Relaxed structures: MnFeGe

Films of MnFeGe with (010) faces were cut to different thicknesses. Each has the bulk's composition, and bare surfaces. Indices refer to the conventional cell of the ordered crystal (Pmmn). The in-plane lattice was held at the bulk's, and all atoms relaxed.

The (010) surface of MnFeGe (Pmmn), 3.8 Å film, spin-polarized, relaxed in r2SCAN:
6
Lattice="6.5797 0 0 0 3.1444 0 0 0 14.8835" pbc="T T F"
Ge 1.551 0 6.233
Mn 5.565 0 6.568
Fe 3.41 1.572 6.563
Fe 3.17 0 8.32
Mn 1.015 1.572 8.316
Ge 5.029 1.572 8.65

The (010) surface of MnFeGe (Pmmn), 3.8 Å film, spin-polarized, relaxed in PBEsol:
6
Lattice="6.4391 0 0 0 3.1324 0 0 0 14.8835" pbc="T T F"
Ge 1.563 0 6.185
Fe 3.405 1.566 6.596
Mn 5.532 0 6.84
Mn 0.907 1.566 8.044
Fe 3.034 0 8.287
Ge 4.876 1.566 8.698

The (010) surface of MnFeGe (Pmmn), 5.7 Å film, spin-polarized, relaxed in r2SCAN:
9
Lattice="6.5797 0 0 0 3.1444 0 0 0 16.7669" pbc="T T F"
Ge 1.548 0 6.328
Mn 5.523 0 6.326
Fe 3.411 1.572 6.469
Fe 3.21 0 8.383
Mn 1.047 1.572 8.383
Ge 5.077 1.572 8.383
Fe 3.411 1.572 10.298
Ge 1.548 0 10.439
Mn 5.523 0 10.441

The (010) surface of MnFeGe (Pmmn), 5.7 Å film, spin-polarized, relaxed in PBEsol:
9
Lattice="6.4391 0 0 0 3.1324 0 0 0 16.7669" pbc="T T F"
Ge 1.511 0 6.451
Fe 3.365 1.566 6.48
Mn 5.501 0 6.65
Fe 3.099 0 8.383
Mn 0.894 1.566 8.383
Ge 4.902 1.566 8.383
Mn 5.501 0 10.117
Ge 1.511 0 10.316
Fe 3.365 1.566 10.287

The (010) surface of MnFeGe (Pmmn), 7.5 Å film, spin-polarized, relaxed in r2SCAN:
12
Lattice="6.5797 0 0 0 3.1444 0 0 0 18.6504" pbc="T T F"
Ge 1.533 0 6.226
Mn 5.529 0 6.314
Fe 3.39 1.572 6.443
Fe 3.173 0 8.33
Mn 1.02 1.572 8.281
Ge 5.057 1.572 8.364
Ge 1.522 0 10.286
Fe 3.407 1.572 10.32
Mn 5.56 0 10.369
Fe 3.189 0 12.208
Mn 1.051 1.572 12.336
Ge 5.047 1.572 12.424

The (010) surface of MnFeGe (Pmmn), 7.5 Å film, spin-polarized, relaxed in PBEsol:
12
Lattice="6.4391 0 0 0 3.1324 0 0 0 18.6504" pbc="T T F"
Ge 1.593 0 6.333
Fe 3.458 1.566 6.512
Mn 5.6 0 6.786
Fe 3.16 0 8.302
Mn 0.96 1.566 8.266
Ge 4.955 1.566 8.555
Ge 1.484 0 10.095
Fe 3.279 1.566 10.348
Mn 5.479 0 10.384
Mn 0.839 1.566 11.865
Fe 2.982 0 12.138
Ge 4.846 1.566 12.317

The (010) surface of MnFeGe (Pmmn), 9.4 Å film, spin-polarized, relaxed in r2SCAN:
15
Lattice="6.5797 0 0 0 3.1444 0 0 0 20.5339" pbc="T T F"
Ge 1.528 0 6.234
Mn 5.541 0 6.288
Fe 3.4 1.572 6.404
Fe 3.177 0 8.294
Mn 1.001 1.572 8.3
Ge 5.059 1.572 8.315
Ge 1.565 0 10.267
Mn 5.624 0 10.267
Fe 3.435 1.572 10.267
Fe 3.177 0 12.24
Mn 1.001 1.572 12.234
Ge 5.059 1.572 12.219
Fe 3.4 1.572 14.13
Mn 5.541 0 14.246
Ge 1.528 0 14.3

The (010) surface of MnFeGe (Pmmn), 9.4 Å film, spin-polarized, relaxed in PBEsol:
15
Lattice="6.4391 0 0 0 3.1324 0 0 0 20.5339" pbc="T T F"
Ge 1.522 0 6.411
Fe 3.397 1.566 6.485
Mn 5.521 0 6.709
Fe 3.102 0 8.331
Mn 0.909 1.566 8.376
Ge 4.91 1.566 8.471
Ge 1.476 0 10.267
Mn 5.506 0 10.267
Fe 3.264 1.566 10.267
Ge 4.91 1.566 12.063
Fe 3.102 0 12.202
Mn 0.909 1.566 12.158
Mn 5.521 0 13.825
Fe 3.397 1.566 14.049
Ge 1.522 0 14.123
